Relaxed structures: W2TiVO8

In W2TiVO8, every O atom was replaced by S or Se. Each began in the structure of W2TiVO8, and the atoms and the lattice relaxed within its symmetry.

W2TiVO8 (Cmm2), relaxed in PBEsol (VASP):
{"group": "Cmm2", "cell": {"a": 6.625, "b": 6.72, "c": 5.7}, "sites": [["O", "4d", 0.2067, 0.5, 0.0052], ["O", "4d", 0.2206, 0.5, 0.4879], ["O", "4e", 0, 0.2062, 0.2477], ["O", "4e", 0, 0.216, 0.7551], ["Ti", "2b", 0, 0.5, 0.7253], ["V", "2a", 0, 0, 0.5361], ["W", "2a", 0, 0, 0.984], ["W", "2b", 0, 0.5, 0.2629]]}

W2TiVS8 (Cmm2), unstable to distortion according to a learned potential, relaxed in PBEsol (VASP):
{"group": "Cmm2", "cell": {"a": 8.168, "b": 8.178, "c": 6.475}, "sites": [["S", "4d", 0.206, 0.5, 0.9982], ["S", "4d", 0.2111, 0.5, 0.4981], ["S", "4e", 0, 0.1966, 0.2561], ["S", "4e", 0, 0.2112, 0.7459], ["Ti", "2b", 0, 0.5, 0.7403], ["V", "2a", 0, 0, 0.5306], ["W", "2a", 0, 0, 0.9779], ["W", "2b", 0, 0.5, 0.2548]]}

W2TiVSe8 (Cmm2), unstable to distortion according to a learned potential, relaxed in PBEsol (VASP):
{"group": "Cmm2", "cell": {"a": 8.635, "b": 8.676, "c": 6.755}, "sites": [["Se", "4d", 0.2065, 0.5, 0.0015], ["Se", "4d", 0.2137, 0.5, 0.5031], ["Se", "4e", 0, 0.1915, 0.7437], ["Se", "4e", 0, 0.2144, 0.2546], ["Ti", "2b", 0, 0.5, 0.7415], ["V", "2a", 0, 0, 0.4657], ["W", "2a", 0, 0, 0.0258], ["W", "2b", 0, 0.5, 0.2613]]}
